CaMgLuWO6 (Cm)

This crystal was built from Ca2ScWO6 (C2/m) by replacing 50% of the Ca by Mg in an ordered pattern, then replacing Sc by Lu.

How was it computed?
The geometry is from r2SCAN (our DFT code, 500 eV cutoff) under symmetry constraints. Values from the hybrid HSE06 (our DFT code) and PBEsol (our DFT code) follow a separate relaxation.

Computing times, on virtual CPUs of a shared AMD EPYC server
Method | k-points | One run
r2SCAN (our DFT code) | 7×7×7 | 2.2 min on 1 CPU
PBEsol (our DFT code) | 7×7×7 | 67 s on 1 CPU
r2SCAN+D3(BJ) (our DFT code) | 7×7×7 | 81 s on 1 CPU
MS-B86bl (VASP) | 7×7×7 | not given
HSE06 (our DFT code) | 7×7×7 | 1.8 min on 6 CPUs
One run is the wall time to compute the 10-atom cell from scratch, at fixed geometry with those k-points, plus any analysis of its bands, orbitals and charges, which differs between methods.

HSE06 tends to make a metal's bands too wide and its moments too large, so a GGA is often nearer to measurement. The density of states is a broadened average over interpolated bands, and can be 20% or more from the value at the Fermi level itself.

What does the calculation predict?
Formation energy (eV/atom): r2SCAN gives −2.902, HSE06 gives −2.692, PBEsol gives −2.737
Volume per atom (Å³): r2SCAN gives 12.18, HSE06 gives 12.21, PBEsol gives 12.08
Bulk modulus (GPa): PBEsol gives 165
Density of states at E_F (states/eV per atom): r2SCAN gives 0.45, HSE06 gives 0.24, PBEsol gives 0.50
Shear modulus (GPa): PBEsol gives 72
Debye temperature from elasticity (K): PBEsol gives 461

It has no band gap in r2SCAN, and the states at the Fermi level are mainly W d. It has none in HSE06 either.

What is known of its stability?
At 0 K, r2SCAN finds no imaginary vibration at the zone centre, though the machine-learned potential SevenNet-0 finds it unstable, with imaginary vibration in a supercell of 80 atoms (down to 78i cm⁻¹).

Where are the atoms?
data_CaMgLuWO6
_symmetry_space_group_name_H-M 'Cm'
_symmetry_Int_Tables_number 8
_cell_length_a 9.414
_cell_length_b 5.768
_cell_length_c 5.42
_cell_angle_alpha 90
_cell_angle_beta 124.11
_cell_angle_gamma 90
loop_
_atom_site_label
_atom_site_fract_x
_atom_site_fract_y
_atom_site_fract_z
O1 0.275 0 0.109
O2 0.7287 0 0.8477
O3 0.0747 0.2412 0.3568
O4 0.4219 0.2275 0.673
Mg1 0.2503 0 0.6969
Ca1 0.7496 0 0.2842
Lu1 0.003 0 0.0012
W1 0.5002 0 0.5014